YCoZnAl2 (I4mm)

This crystal was derived from YCuZnAl2 (I4mm) by replacing Cu by Co.

The geometry is from r2SCAN (our DFT code, 500 eV cutoff) under symmetry constraints. Values from the hybrid HSE06 (our DFT code), PBEsol (our DFT code) and the machine-learned potential MACE-MPA-0 follow a separate relaxation.

Computing times, on virtual CPUs of a shared AMD EPYC server
Method | k-points | One run
r2SCAN (our DFT code) | 10×10×10 | 48 s on 1 CPU
PBEsol (our DFT code) | 10×10×10 | 42 s on 1 CPU
M11-L (VASP) | 10×10×10 | not given
SCAN (VASP) | 10×10×10 | not given
HSE06 (our DFT code) | 8×8×8 | 45 s on 4 CPUs
HSE12s (our DFT code) | 8×8×8 | 66 s on 4 CPUs
MACE-MPA-0 | n/a | under 1 s on 1 CPU
One run is the wall time to compute the 5-atom cell from scratch, at fixed geometry with those k-points, plus any analysis of its bands, orbitals and charges, which differs between methods.

The properties listed below are for a state with no moment on Co. HSE06 tends to make a metal's bands too wide and its moments too large, so a GGA is often nearer to measurement. The density of states is a broadened average over interpolated bands, and can be 20% or more from the value at the Fermi level itself.

data_YCoZnAl2
_symmetry_space_group_name_H-M 'I4mm'
_symmetry_Int_Tables_number 107
_cell_length_a 4.032
_cell_length_b 4.032
_cell_length_c 10.557
_cell_angle_alpha 90
_cell_angle_beta 90
_cell_angle_gamma 90
loop_
_atom_site_label
_atom_site_fract_x
_atom_site_fract_y
_atom_site_fract_z
Al1 0 0.5 0.2401
Co1 0 0 0.6217
Zn1 0 0 0.3993
Y1 0 0 0.998

At 0 K, r2SCAN finds no imaginary vibration at the zone centre.

Property | r2SCAN | HSE06 | PBEsol | MACE-MPA-0
Formation energy (eV/atom) | −0.381 | −0.282 | −0.405 | −0.418
Volume per atom (Å³) | 17.16 | 17.32 | 16.89 | 17.48
Bulk modulus (GPa) | n/a | 94 | 100 | 87
Density of states at E_F (states/eV per atom) | 0.74 | 0.61 | 0.78 | n/a
Shear modulus (GPa) | n/a | n/a | 32 | 33
Debye temperature from elasticity (K) | n/a | n/a | 322 | 330
Highest phonon at Γ (cm⁻¹) | 341 | 343 | 346 | 298

It has no band gap in r2SCAN, and the states at the Fermi level are mainly Co d, Al p and Y d. It has none in HSE06 or HSE12s either.